Magnetic moments of V4Mn2O9F3 (Amm2)

The starting structure is that of V2O3F (Amm2), with the V on one of its sites replaced by Mn.

Method
VASP relaxed the atoms and the lattice in PBE+U, with PBE PAW potentials (O, F, V_pv, Mn_pv), a 520 eV cutoff, Gaussian smearing of 0.05 eV, U = 3.25 eV on V d, U = 3.9 eV on Mn d and 3×5×5 k-points along the computed cell's own vectors. r2SCAN was run once at that geometry, with no U, from the same starting spins. The spins are collinear and spin–orbit coupling is left out, so no moment has an orbital part. An atom's moment is the part within a sphere round it, so the atoms' moments needn't add up to the cell's. In a test, such moments on V to Ni lay typically 0.2 to 0.4 μB from measured ordered moments. In a test, a search of spin orders like the one below ended with antiparallel spins for three in four known antiferromagnets, and with parallel ones for seven in eight ferromagnets.

Computing times, on virtual CPUs of a shared server
Method | k-points | Work | Runs | Total CPU time
PBE+U (VASP) | 3×5×5 | 1 cell of 18 atoms, relaxed | 5 | 3.8 h
r2SCAN (VASP) | 3×5×5 | 1 cell of 18 atoms, fixed geometry | 1 | 78 min
A total includes any relaxation, mostly from another method's geometry, and further runs for band edges, spin states, other properties or references, whose cells and meshes can differ.

The PBE+U formation energy is against the pure elements, each relaxed by the same method but with no U on V or Mn. It includes the fitted corrections of Wang et al. (2021) that the Materials Project uses: −0.687 eV for each O, −0.462 eV for each F, −1.700 eV for each V and −1.668 eV for each Mn. In a test on known compounds, such values lay typically 0.05 eV per atom from measured enthalpies, and over 0.18 in one case of ten. It doesn't show whether the crystal is stable against other compounds.

Structure
The crystal is orthorhombic, Amm2 (No. 38), with a = 9.144 Å, b = 6.352 Å, c = 6.715 Å. These and the sites are of the conventional cell, and the computed one has 18 atoms.

Element | Site | Position | Spin moment in PBE+U (μB) | Spin moment in r2SCAN (μB)
O | 4c | 0.1678, 0, 0.8056 | −0.10 | −0.10
O | 8f | 0.3333, 0.1943, 0.4922 | −0.08 | −0.06
O | 4d | 0, 0.3072, 0.0099 | −0.06 | −0.07
O | 2b | 1/2, 0, 0.1853 | −0.10 | −0.07
F | 2b | 1/2, 0, 0.7683 | 0.05 | 0.07
F | 4c | 0.1589, 0, 0.2144 | 0.02 | 0.04
V | 2a | 0, 0, 0.9998 | 1.85 | 1.72
V | 2b | 1/2, 0, 0.4576 | 1.12 | 1.13
V | 4c | 0.1673, 0, 0.5359 | 1.16 | 1.20
Mn | 4c | 0.3343, 0, 0.9942 | 3.96 | 3.87

Results
Property | Method and value
Net spin moment of the 18-atom cell | PBE+U gives 13.00 μB, r2SCAN gives 13.00 μB
Formation energy | PBE+U gives −2.524 eV/atom
Volume | PBE+U gives 10.83 Å³ per atom

In PBE+U the state given has parallel spins, and a gap at the computed k-points. Its spins started with sizes of 3 μB on V and 5 μB on Mn. The crystal was first relaxed from a start with parallel spins, and two other patterns of signs were then tried at that geometry. The first state is the one given. The nearest other had antiparallel spins that don't cancel, with a net moment of 1.00 μB for this cell, and lay 46 meV per atom of Mn or V above it. An order that wasn't tried may lie lower. The relaxation kept the symmetry of the atoms and their starting spins. Any distortions of under 0.02 Å were then averaged out.